Relaxed structures: TiIrCoSi

The amount of Mg in TiIrCoSi was varied, by putting it in place of one Ti atom in cells of 32 and 16 atoms. In each cell the atoms and the lattice relaxed.

TiIrCoSi (F-43m), spin-polarized, not the ground state, relaxed in vdW-DF2 (VASP):
{"group": "F-43m", "cell": {"a": 6.088}, "sites": [["Co", "4c", 0.25, 0.25, 0.25], ["Ir", "4d", 0.25, 0.25, 0.75], ["Si", "4b", 0, 0, 0.5], ["Ti", "4a", 0, 0, 0]]}

TiIrCoSi (F-43m), spin-polarized, not the ground state, relaxed in r2SCAN+rVV10 (our DFT code):
{"group": "F-43m", "cell": {"a": 5.919}, "sites": [["Co", "4c", 0.25, 0.25, 0.25], ["Ir", "4d", 0.25, 0.25, 0.75], ["Si", "4b", 0, 0, 0.5], ["Ti", "4a", 0, 0, 0]]}

TiIrCoSi (F-43m), spin-polarized, not the ground state, relaxed in HSE06 (our DFT code):
{"group": "F-43m", "cell": {"a": 5.936}, "sites": [["Co", "4c", 0.25, 0.25, 0.25], ["Ir", "4d", 0.25, 0.25, 0.75], ["Si", "4b", 0, 0, 0.5], ["Ti", "4a", 0, 0, 0]]}

TiIrCoSi (F-43m), spin-polarized, not the ground state, relaxed in HISS (our DFT code):
{"group": "F-43m", "cell": {"a": 5.919}, "sites": [["Co", "4c", 0.25, 0.25, 0.25], ["Ir", "4d", 0.25, 0.25, 0.75], ["Si", "4b", 0, 0, 0.5], ["Ti", "4a", 0, 0, 0]]}

Mg substituting for Ti in TiIrCoSi (F-43m), 12.5% Mg, spin-polarized, not the ground state, relaxed in r2SCAN (our DFT code):
{"group": "F-43m", "cell": {"a": 11.857}, "sites": [["Co", "16e", 0.1242, 0.1242, 0.6242], ["Co", "16e", 0.126, 0.126, 0.126], ["Ir", "16e", 0.1252, 0.1252, 0.3748], ["Ir", "16e", 0.1284, 0.1284, 0.8716], ["Mg", "4a", 0, 0, 0], ["Si", "4c", 0.25, 0.25, 0.25], ["Si", "4d", 0.25, 0.25, 0.75], ["Si", "24f", 0, 0, 0.2479], ["Ti", "4b", 0, 0, 0.5], ["Ti", "24g", 0.0001, 0.25, 0.25]]}

Mg substituting for Ti in TiIrCoSi (F-43m), 12.5% Mg, spin-polarized, not the ground state, relaxed in PBEsol (VASP):
{"group": "F-43m", "cell": {"a": 11.789}, "sites": [["Co", "16e", 0.1242, 0.1242, 0.6242], ["Co", "16e", 0.1266, 0.1266, 0.1266], ["Ir", "16e", 0.125, 0.125, 0.375], ["Ir", "16e", 0.1282, 0.1282, 0.8718], ["Mg", "4a", 0, 0, 0], ["Si", "4c", 0.25, 0.25, 0.25], ["Si", "4d", 0.25, 0.25, 0.75], ["Si", "24f", 0, 0, 0.2482], ["Ti", "4b", 0, 0, 0.5], ["Ti", "24g", 0.0003, 0.25, 0.25]]}

Mg substituting for Ti in TiIrCoSi (F-43m), 12.5% Mg, spin-polarized, not the ground state, relaxed in vdW-DF2 (VASP):
{"group": "F-43m", "cell": {"a": 12.167}, "sites": [["Co", "16e", 0.1239, 0.1239, 0.6239], ["Co", "16e", 0.1261, 0.1261, 0.1261], ["Ir", "16e", 0.1252, 0.1252, 0.3748], ["Ir", "16e", 0.1285, 0.1285, 0.8715], ["Mg", "4a", 0, 0, 0], ["Si", "4c", 0.25, 0.25, 0.25], ["Si", "4d", 0.25, 0.25, 0.75], ["Si", "24f", 0, 0, 0.2479], ["Ti", "4b", 0, 0, 0.5], ["Ti", "24g", 0.0002, 0.25, 0.25]]}

Mg substituting for Ti in TiIrCoSi (F-43m), 12.5% Mg, spin-polarized, not the ground state, relaxed in r2SCAN+rVV10 (our DFT code):
{"group": "F-43m", "cell": {"a": 11.827}, "sites": [["Co", "16e", 0.1243, 0.1243, 0.6243], ["Co", "16e", 0.126, 0.126, 0.126], ["Ir", "16e", 0.1252, 0.1252, 0.3748], ["Ir", "16e", 0.1283, 0.1283, 0.8717], ["Mg", "4a", 0, 0, 0], ["Si", "4c", 0.25, 0.25, 0.25], ["Si", "4d", 0.25, 0.25, 0.75], ["Si", "24f", 0, 0, 0.2479], ["Ti", "4b", 0, 0, 0.5], ["Ti", "24g", 0.0001, 0.25, 0.25]]}

Mg substituting for Ti in TiIrCoSi (F-43m), 25% Mg, spin-polarized, not the ground state, relaxed in r2SCAN (our DFT code):
{"group": "P-43m", "cell": {"a": 5.923}, "sites": [["Co", "4e", 0.2505, 0.2505, 0.7495], ["Ir", "4e", 0.257, 0.257, 0.257], ["Mg", "1a", 0, 0, 0], ["Si", "1b", 0.5, 0.5, 0.5], ["Si", "3d", 0, 0, 0.5], ["Ti", "3c", 0, 0.5, 0.5]]}

Mg substituting for Ti in TiIrCoSi (F-43m), 25% Mg, spin-polarized, not the ground state, relaxed in PBEsol (VASP):
{"group": "P-43m", "cell": {"a": 5.89}, "sites": [["Co", "4e", 0.2519, 0.2519, 0.7481], ["Ir", "4e", 0.2563, 0.2563, 0.2563], ["Mg", "1a", 0, 0, 0], ["Si", "1b", 0.5, 0.5, 0.5], ["Si", "3d", 0, 0, 0.5], ["Ti", "3c", 0, 0.5, 0.5]]}

Mg substituting for Ti in TiIrCoSi (F-43m), 25% Mg, spin-polarized, not the ground state, relaxed in vdW-DF2 (VASP):
{"group": "P-43m", "cell": {"a": 6.078}, "sites": [["Co", "4e", 0.2504, 0.2504, 0.7496], ["Ir", "4e", 0.2572, 0.2572, 0.2572], ["Mg", "1a", 0, 0, 0], ["Si", "1b", 0.5, 0.5, 0.5], ["Si", "3d", 0, 0, 0.5], ["Ti", "3c", 0, 0.5, 0.5]]}

Mg substituting for Ti in TiIrCoSi (F-43m), 25% Mg, spin-polarized, not the ground state, relaxed in LDA (Quantum ESPRESSO):
{"group": "P-43m", "cell": {"a": 5.84}, "sites": [["Co", "4e", 0.2523, 0.2523, 0.7477], ["Ir", "4e", 0.256, 0.256, 0.256], ["Mg", "1a", 0, 0, 0], ["Si", "1b", 0.5, 0.5, 0.5], ["Si", "3d", 0, 0, 0.5], ["Ti", "3c", 0, 0.5, 0.5]]}

Mg substituting for Ti in TiIrCoSi (F-43m), 25% Mg, spin-polarized, not the ground state, relaxed in r2SCAN+rVV10 (our DFT code):
{"group": "P-43m", "cell": {"a": 5.908}, "sites": [["Co", "4e", 0.2505, 0.2505, 0.7495], ["Ir", "4e", 0.2568, 0.2568, 0.2568], ["Mg", "1a", 0, 0, 0], ["Si", "1b", 0.5, 0.5, 0.5], ["Si", "3d", 0, 0, 0.5], ["Ti", "3c", 0, 0.5, 0.5]]}
